Relaxed structures: V15SiAl8C8

A second Si atom was put on V sites at different distances from the first, in Si-doped V2AlC. All runs used one cell of 32 atoms, in which the atoms and the lattice relaxed.

V15SiAl8C8 (P3m1), relaxed in r2SCAN:
{"group": "P3m1", "cell": {"a": 5.762, "c": 13.142}, "sites": [["Al", "1a", 0, 0, 0.2501], ["Al", "1c", "2/3", "1/3", 0.7491], ["Al", "3d", 0.1657, 0.3314, 0.752], ["Al", "3d", 0.5001, 0.0002, 0.25], ["C", "1b", "1/3", "2/3", 0.5011], ["C", "1b", "1/3", "2/3", 0], ["C", "3d", 0.3313, 0.1656, 0.5003], ["C", "3d", 0.333, 0.1665, 0.0001], ["Si", "1a", 0, 0, 0.5799], ["V", "1a", 0, 0, 0.9132], ["V", "1c", "2/3", "1/3", 0.086], ["V", "1c", "2/3", "1/3", 0.4142], ["V", "3d", 0.1666, 0.3333, 0.0858], ["V", "3d", 0.1672, 0.3344, 0.4142], ["V", "3d", 0.5005, 0.001, 0.9148], ["V", "3d", 0.5017, 0.0034, 0.5849]]}

V15SiAl8C8 (P3m1), relaxed in PBEsol:
{"group": "P3m1", "cell": {"a": 5.753, "c": 13.05}, "sites": [["Al", "1a", 0, 0, 0.25], ["Al", "1c", "2/3", "1/3", 0.7493], ["Al", "3d", 0.166, 0.3319, 0.7522], ["Al", "3d", 0.5001, 0.0002, 0.2499], ["C", "1b", "1/3", "2/3", 0.0002], ["C", "1b", "1/3", "2/3", 0.5011], ["C", "3d", 0.3312, 0.1656, 0.5], ["C", "3d", 0.3329, 0.1664, 0.0002], ["Si", "1a", 0, 0, 0.5803], ["V", "1a", 0, 0, 0.9141], ["V", "1c", "2/3", "1/3", 0.0853], ["V", "1c", "2/3", "1/3", 0.4145], ["V", "3d", 0.1666, 0.3332, 0.0852], ["V", "3d", 0.1672, 0.3345, 0.4147], ["V", "3d", 0.5004, 0.0009, 0.9156], ["V", "3d", 0.5018, 0.0036, 0.584]]}

V7SiAl4C4 (C2/m), close pair, relaxed in r2SCAN:
{"group": "C2/m", "cell": {"a": 9.967, "b": 5.755, "c": 13.15, "beta": 90.03}, "sites": [["Al", "4i", 0.083, 0.5, 0.2477], ["Al", "4i", 0.0838, 0, 0.251], ["Al", "8j", 0.1661, 0.2516, 0.7517], ["C", "4g", 0, 0.2505, 0], ["C", "4h", 0, 0.2594, 0.5], ["C", "4i", 0.2498, 0.5, 0.0002], ["C", "4i", 0.25, 0.5, 0.4989], ["Si", "4i", 0.0886, 0.5, 0.583], ["V", "4i", 0.082, 0, 0.5848], ["V", "4i", 0.0827, 0, 0.9143], ["V", "4i", 0.0834, 0.5, 0.913], ["V", "8j", 0.1647, 0.2475, 0.4154], ["V", "8j", 0.1664, 0.2492, 0.0854]]}

V7SiAl4C4 (C2/m), close pair, relaxed in PBEsol:
{"group": "C2/m", "cell": {"a": 9.955, "b": 5.746, "c": 13.064, "beta": 90.03}, "sites": [["Al", "4i", 0.0831, 0.5, 0.2473], ["Al", "4i", 0.0838, 0, 0.2508], ["Al", "8j", 0.1663, 0.251, 0.7521], ["C", "4g", 0, 0.2506, 0], ["C", "4h", 0, 0.2592, 0.5], ["C", "4i", 0.2498, 0, 0.5013], ["C", "4i", 0.2498, 0.5, 0.0001], ["Si", "4i", 0.0887, 0.5, 0.5835], ["V", "4i", 0.0818, 0, 0.5841], ["V", "4i", 0.0828, 0, 0.9151], ["V", "4i", 0.0834, 0.5, 0.914], ["V", "8j", 0.1648, 0.2475, 0.416], ["V", "8j", 0.1664, 0.2493, 0.0846]]}

V7SiAl4C4 (P-3m1), middle pair, relaxed in r2SCAN:
{"group": "P-3m1", "cell": {"a": 5.741, "c": 13.21}, "sites": [["Al", "2d", "1/3", "2/3", 0.7489], ["Al", "6i", 0.1682, 0.3364, 0.2479], ["C", "1a", 0, 0, 0], ["C", "1b", 0, 0, 0.5], ["C", "3e", 0, 0.5, 0], ["C", "3f", 0, 0.5, 0.5], ["Si", "2d", "1/3", "2/3", 0.4184], ["V", "2d", "1/3", "2/3", 0.0871], ["V", "6i", 0.1658, 0.3315, 0.5871], ["V", "6i", 0.1671, 0.3342, 0.915]]}

V7SiAl4C4 (P-3m1), middle pair, relaxed in PBEsol:
{"group": "P-3m1", "cell": {"a": 5.731, "c": 13.13}, "sites": [["Al", "2d", "1/3", "2/3", 0.2491], ["Al", "6i", 0.1679, 0.3359, 0.7475], ["C", "1a", 0, 0, 0], ["C", "1b", 0, 0, 0.5], ["C", "3e", 0, 0.5, 0], ["C", "3f", 0, 0.5, 0.5], ["Si", "2d", "1/3", "2/3", 0.9175], ["V", "2d", "1/3", "2/3", 0.5862], ["V", "6i", 0.1659, 0.3317, 0.0864], ["V", "6i", 0.1671, 0.3342, 0.4156]]}

V7SiAl4C4 (Aem2), far pair, relaxed in r2SCAN:
{"group": "Aem2", "cell": {"a": 13.158, "b": 5.76, "c": 9.969}, "sites": [["Al", "4a", 0, 0, 0.3349], ["Al", "4b", 0.5, 0, 0.1663], ["Al", "4c", 0.0026, 0.25, 0.0825], ["Al", "4c", 0.4998, 0.25, 0.417], ["C", "4c", 0.2489, 0.25, 0.7501], ["C", "4c", 0.2501, 0.25, 0.251], ["C", "8d", 0.2494, 0.001, 0.4995], ["Si", "4c", 0.1713, 0.25, 0.4166], ["V", "4c", 0.1635, 0.25, 0.9176], ["V", "4c", 0.3354, 0.25, 0.5835], ["V", "4c", 0.3358, 0.25, 0.0831], ["V", "8d", 0.1654, 0.0029, 0.166], ["V", "8d", 0.336, 0.0013, 0.8331]]}

V7SiAl4C4 (Aem2), far pair, relaxed in PBEsol:
{"group": "Aem2", "cell": {"a": 13.064, "b": 5.752, "c": 9.959}, "sites": [["Al", "4a", 0, 0, 0.3347], ["Al", "4b", 0.5, 0, 0.1663], ["Al", "4c", 0.0026, 0.25, 0.0826], ["Al", "4c", 0.4998, 0.25, 0.417], ["C", "4c", 0.2489, 0.25, 0.7502], ["C", "4c", 0.2504, 0.25, 0.2511], ["C", "8d", 0.2497, 0.0009, 0.4995], ["Si", "4c", 0.1711, 0.25, 0.4167], ["V", "4c", 0.1646, 0.25, 0.9178], ["V", "4c", 0.3348, 0.25, 0.5835], ["V", "4c", 0.3354, 0.25, 0.0831], ["V", "8d", 0.1663, 0.003, 0.1659], ["V", "8d", 0.3355, 0.0014, 0.8331]]}
